Crystal record: Gd3Zn2Si3 (Cmcm)

The starting structure is that of Er3Fe2Si3 (Cmcm), with Er replaced by Gd, and Fe replaced by Zn.

VASP relaxed the atoms and the lattice in PBE+U, with PBE PAW potentials (Si, Zn, Gd), a 520 eV cutoff, Gaussian smearing of 0.1 eV, U = 6 eV on Gd f and 7×7×2 k-points along the computed cell's own vectors. The spins are collinear and spin–orbit coupling is left out, so no moment has an orbital part. An atom's moment is the part within a sphere round it, so the atoms' moments needn't add up to the cell's. In a test, a search of spin orders like the one below ended with antiparallel spins for three in four known antiferromagnets, and with parallel ones for seven in eight ferromagnets.

Computing times, on virtual CPUs of a shared Intel Xeon server
Method | k-points | Work | Runs | Total CPU time
PBE+U (VASP) | 7×7×2 | 1 cell of 16 atoms, relaxed | 5 | 30 h
A total includes any relaxation, mostly from another method's geometry, and further runs for band edges, spin states, other properties or references, whose cells and meshes can differ.

The PBE+U formation energy is against the pure elements, each relaxed by the same method, and has no fitted corrections. In a test on known compounds, such values lay typically 0.05 eV per atom from measured enthalpies, and over 0.18 in one case of ten. It doesn't show whether the crystal is stable against other compounds.

The crystal is orthorhombic (Cmcm). Its 16-atom cell in extended XYZ format, in Å:
16
Lattice="2.1058 -5.4063 0 2.1058 5.4063 0 0 0 14.2944" pbc="T T T"
Si 2.106 -3.696 3.574
Si 2.106 3.696 10.721
Si 2.106 4.235 6.562
Si 2.106 -4.235 7.733
Si 2.106 -4.235 13.709
Si 2.106 4.235 0.585
Zn 2.106 2.376 12.962
Zn 2.106 -2.376 1.333
Zn 2.106 -2.376 5.815
Zn 2.106 2.376 8.48
Gd 2.106 3.958 3.574
Gd 2.106 -3.958 10.721
Gd 2.106 0.809 5.525
Gd 2.106 -0.809 8.769
Gd 2.106 -0.809 12.672
Gd 2.106 0.809 1.622

Spin moments in μB, in the same order of atoms:
PBE+U: −0.04 −0.04 −0.03 −0.03 −0.03 −0.03 0.00 0.00 0.00 0.00 7.06 7.06 7.01 7.01 7.01 7.01

Property | Method and value
Net spin moment of the 16-atom cell | PBE+U gives 45.36 μB
Formation energy | PBE+U gives −0.590 eV/atom
Volume | PBE+U gives 20.34 Å³ per atom

In PBE+U the state given has parallel spins, and no gap or one of under 0.1 eV. Its spins started with sizes of 7 μB on Gd. The crystal was first relaxed from a start with parallel spins, and two other patterns of signs were then tried at that geometry. The first state is the one given. The nearest other had antiparallel spins that cancel, and lay 17 meV per atom of Gd above it. An order that wasn't tried may lie lower. The relaxation kept the symmetry of the atoms and their starting spins. Any distortions of under 0.02 Å were then averaged out.